Relaxed structures: Ba2CoB2O6

Films of Ba2CoB2O6 were cut with (010) or (100) faces. Each has the bulk's composition, and bare surfaces. Indices refer to the conventional cell of the ordered crystal (C2/m). On the hexagonal axes of the simpler crystal in which B and O aren't told apart, (010) is of the type {11-20}. The in-plane lattice was held at the bulk's, and all atoms relaxed.

Ba2CoB2O6 (C2/m), spin-polarized, not the ground state, relaxed in PBEsol:
{"group": "C2/m", "cell": {"a": 9.418, "b": 5.235, "c": 6.154, "beta": 117.68}, "sites": [["B", "4i", 0.0738, 0.5, 0.7697], ["Ba", "4i", 0.2156, 0, 0.6771], ["Co", "2a", 0, 0, 0], ["O", "4i", 0.2295, 0.5, 0.8043], ["O", "8j", 0.0064, 0.271, 0.2474]]}

Ba2CoB2O6 (C2/m), spin-polarized, not the ground state, relaxed in r2SCAN:
{"group": "C2/m", "cell": {"a": 9.46, "b": 5.275, "c": 6.243, "beta": 117.64}, "sites": [["B", "4i", 0.0747, 0.5, 0.771], ["Ba", "4i", 0.2157, 0, 0.6763], ["Co", "2a", 0, 0, 0], ["O", "4i", 0.2291, 0.5, 0.8035], ["O", "8j", 0.0043, 0.2731, 0.2449]]}

The (010) surface of Ba2CoB2O6 (C2/m), 7.9 Å film, spin-polarized, not the ground state, relaxed in HSE06:
33
Lattice="8.6181 -0.0872 0 -1.3597 6.1854 0 0 0 20.6322" pbc="T T F"
O 0.554 1.457 6.494
O 6.704 4.641 6.494
Ba 6.812 0.546 7.264
Ba 0.446 5.552 7.264
B 0.784 2.125 7.639
B 6.474 3.973 7.639
O 5.575 2.897 7.716
O 1.683 3.201 7.716
Co 3.629 3.049 8.148
O 0.101 1.699 8.79
O 7.158 4.399 8.79
O 3.406 1.36 9.114
O 3.853 4.738 9.114
Co 0 0 10.316
O 6.614 0.061 10.316
B 2.956 0.871 10.316
Ba 6.048 2.562 10.316
Ba 1.21 3.536 10.316
B 4.302 5.228 10.316
O 0.644 6.038 10.316
O 3.406 1.36 11.518
O 3.853 4.738 11.518
O 0.101 1.699 11.842
O 7.158 4.399 11.842
Co 3.629 3.049 12.485
O 5.575 2.897 12.916
O 1.683 3.201 12.916
B 0.784 2.125 12.994
B 6.474 3.973 12.994
Ba 6.812 0.546 13.369
Ba 0.446 5.552 13.369
O 0.554 1.457 14.138
O 6.704 4.641 14.138

The (010) surface of Ba2CoB2O6 (C2/m), 7.9 Å film, spin-polarized, not the ground state, relaxed in PBEsol:
33
Lattice="8.5279 0.0003 0 -1.2844 6.0186 0 0 0 20.6322" pbc="T T F"
O 0.471 1.454 6.476
O 6.772 4.565 6.476
Ba 6.705 0.568 7.293
Ba 0.538 5.451 7.293
B 0.746 2.083 7.635
B 6.497 3.936 7.635
O 5.533 2.905 7.728
O 1.71 3.114 7.728
Co 3.622 3.009 8.149
O 0.079 1.646 8.802
O 7.165 4.373 8.802
O 3.433 1.339 9.103
O 3.81 4.68 9.103
Co 0 0 10.316
O 6.549 0.115 10.316
B 2.971 0.868 10.316
Ba 6.002 2.594 10.316
Ba 1.241 3.425 10.316
B 4.273 5.15 10.316
O 0.694 5.903 10.316
O 3.433 1.339 11.529
O 3.81 4.68 11.529
O 0.079 1.646 11.83
O 7.165 4.373 11.83
Co 3.622 3.009 12.483
O 5.533 2.905 12.904
O 1.71 3.114 12.904
B 0.746 2.083 12.997
B 6.497 3.936 12.997
Ba 6.705 0.568 13.339
Ba 0.538 5.451 13.339
O 0.471 1.454 14.156
O 6.772 4.565 14.156

The (010) surface of Ba2CoB2O6 (C2/m), 7.9 Å film, spin-polarized, not the ground state, relaxed in r2SCAN:
33
Lattice="8.5869 -0.0383 0 -1.3205 6.0973 0 0 0 20.6322" pbc="T T F"
O 0.48 1.468 6.473
O 6.787 4.591 6.473
Ba 6.738 0.545 7.263
Ba 0.528 5.515 7.263
B 0.743 2.102 7.629
B 6.523 3.957 7.629
O 5.571 2.922 7.718
O 1.695 3.137 7.718
Co 3.633 3.03 8.135
O 0.075 1.666 8.791
O 7.192 4.393 8.791
O 3.469 1.348 9.11
O 3.798 4.711 9.11
Co 0 0 10.316
O 6.584 0.062 10.316
B 2.996 0.876 10.316
Ba 6.047 2.569 10.316
Ba 1.22 3.49 10.316
B 4.27 5.183 10.316
O 0.683 5.997 10.316
O 3.469 1.348 11.522
O 3.798 4.711 11.522
O 0.075 1.666 11.841
O 7.192 4.393 11.841
Co 3.633 3.03 12.497
O 5.571 2.922 12.914
O 1.695 3.137 12.914
B 0.743 2.102 13.004
B 6.523 3.957 13.004
Ba 6.738 0.545 13.369
Ba 0.528 5.515 13.369
O 0.48 1.468 14.159
O 6.787 4.591 14.159

The (100) surface of Ba2CoB2O6 (C2/m), 12.5 Å film, spin-polarized, not the ground state, relaxed in PBEsol:
33
Lattice="5.2349 0 0 0 6.1541 0 0 0 25.1682" pbc="T T F"
O 0 6.054 6.488
Ba 2.617 0.676 6.722
B 0 5.564 7.746
O 1.228 2.429 8.3
O 4.007 2.429 8.3
O 1.216 5.375 8.46
O 4.019 5.375 8.46
Co 2.617 3.849 8.612
B 0 2.221 8.927
Ba 2.617 1.021 10.19
O 0 1.8 10.264
O 2.617 3.971 10.692
Ba 0 4.705 10.772
B 2.617 3.499 11.996
O 1.417 0.294 12.515
O 3.818 0.294 12.515
Co 0 1.78 12.584
O 1.417 3.267 12.653
O 3.818 3.267 12.653
B 2.617 0.061 13.172
Ba 0 5.009 14.397
O 2.617 5.743 14.476
O 0 1.76 14.905
Ba 2.617 2.539 14.978
B 0 1.339 16.241
Co 2.617 5.865 16.556
O 1.216 4.339 16.708
O 4.019 4.339 16.708
O 1.228 1.131 16.868
O 4.007 1.131 16.868
B 0 4.15 17.422
Ba 2.617 2.884 18.446
O 0 3.66 18.68

The (100) surface of Ba2CoB2O6 (C2/m), 12.5 Å film, spin-polarized, not the ground state, relaxed in r2SCAN:
33
Lattice="5.275 0 0 0 6.2386 0 0 0 25.1682" pbc="T T F"
O 0 6.135 6.457
Ba 2.637 0.707 6.684
B 0 5.634 7.708
O 1.226 2.464 8.303
O 4.049 2.464 8.303
O 1.215 5.438 8.414
O 4.06 5.438 8.414
Co 2.637 3.913 8.573
B 0 2.249 8.924
Ba 2.637 1.028 10.184
O 0 1.811 10.254
O 2.637 4.03 10.691
Ba 0 4.771 10.76
B 2.637 3.547 11.986
O 1.438 0.302 12.531
O 3.837 0.302 12.531
Co 0 1.805 12.584
O 1.438 3.307 12.637
O 3.837 3.307 12.637
B 2.637 0.062 13.182
Ba 0 5.077 14.409
O 2.637 5.818 14.477
O 0 1.798 14.914
Ba 2.637 2.581 14.984
B 0 1.36 16.244
Co 2.637 5.935 16.595
O 1.215 4.41 16.754
O 4.06 4.41 16.754
O 1.226 1.145 16.865
O 4.049 1.145 16.865
B 0 4.214 17.461
Ba 2.637 2.902 18.484
O 0 3.713 18.711
